Computed properties of LuScAl2O6 (I-42m)

This crystal was modelled from LaScAl2O6 (I-42m; itself made from LaAlO3 by substitution) by replacing La by Lu.

Structure relaxed by PBEsol in a DFT program. Also run on that structure: the hybrid PBEsol0. Relaxed separately: the machine-learned potential SevenNet-l3i5+D3(BJ).

Computing times, on virtual CPUs of a shared Intel Xeon (Granite Rapids) server
Method | k-points | One run
PBEsol | 6×6×6 | 36 s on 1 CPU
r2SCAN | 6×6×6 | 34 s on 1 CPU
PBEsol0 | 4×4×4 | 2.5 min on 1 CPU
SevenNet-l3i5+D3(BJ) | n/a | under 1 s on 1 CPU
One run is the wall time to compute the 10-atom cell from scratch, at fixed geometry with those k-points, plus any analysis of its bands, orbitals and charges, which differs between methods.

A machine-learned potential finds that this structure, once disturbed, distorts and gains at least 85 meV per atom.

data_LuScAl2O6
_symmetry_space_group_name_H-M 'I-42m'
_symmetry_Int_Tables_number 121
_cell_length_a 5.128
_cell_length_b 5.128
_cell_length_c 7.261
_cell_angle_alpha 90
_cell_angle_beta 90
_cell_angle_gamma 90
loop_
_atom_site_label
_atom_site_fract_x
_atom_site_fract_y
_atom_site_fract_z
O1 0.3222 0.3222 0.26
O2 0 0.5 0
Al1 0 0.5 0.25
Sc1 0 0 0
Lu1 0 0 0.5

Lu has 8 O at 2.29 to 2.56 Å; Sc has 4 O at 2.17 Å; Al has 6 O at 1.82 to 1.89 Å.

Band gap (eV): PBEsol gives 3.04, PBEsol0 gives 5.48
Formation energy (eV/atom): PBEsol gives −3.233, SevenNet-l3i5+D3(BJ) gives −3.287
Volume per atom (Å³): PBEsol gives 9.55, SevenNet-l3i5+D3(BJ) gives 9.56
Harmonic-mean electron mass (m_e): PBEsol gives 1.182
Harmonic-mean hole mass (m_e): PBEsol gives 1.09
Highest TO phonon at Γ (cm⁻¹): PBEsol gives 838, SevenNet-l3i5+D3(BJ) gives 825

In PBEsol the gap is direct; the valence edge is mainly O p; the conduction edge is mainly Sc d and Lu d.

At 0 K, PBEsol finds it unstable, with imaginary vibration at the zone centre (down to 250i cm⁻¹).